Relaxed structures: Ni

Biaxial strain was applied to pure Ni in the (111) plane. Positive strain is tensile. The atoms and the rest of the lattice relaxed, so that the only stress is the imposed one.

Ni (Fm-3m), +0.8% biaxial strain in the (111) plane, spin-polarized, relaxed in PBE (VASP):
{"group": "R-3m", "cell": {"a": 2.506, "c": 6.062}, "sites": [["Ni", "3a", 0, 0, 0]]}

Ni (Fm-3m), +1.6% biaxial strain in the (111) plane, spin-polarized, relaxed in PBE (VASP):
{"group": "R-3m", "cell": {"a": 2.526, "c": 6.034}, "sites": [["Ni", "3a", 0, 0, 0]]}

Ni (Fm-3m), +2.4% biaxial strain in the (111) plane, spin-polarized, relaxed in PBE (VASP):
{"group": "R-3m", "cell": {"a": 2.546, "c": 6.005}, "sites": [["Ni", "3a", 0, 0, 0]]}

Ni (Fm-3m), +2.4% biaxial strain in the (111) plane, other dimensions held, spin-polarized, relaxed in PBE (VASP):
{"group": "R-3m", "cell": {"a": 2.546, "c": 6.091}, "sites": [["Ni", "3a", 0, 0, 0]]}
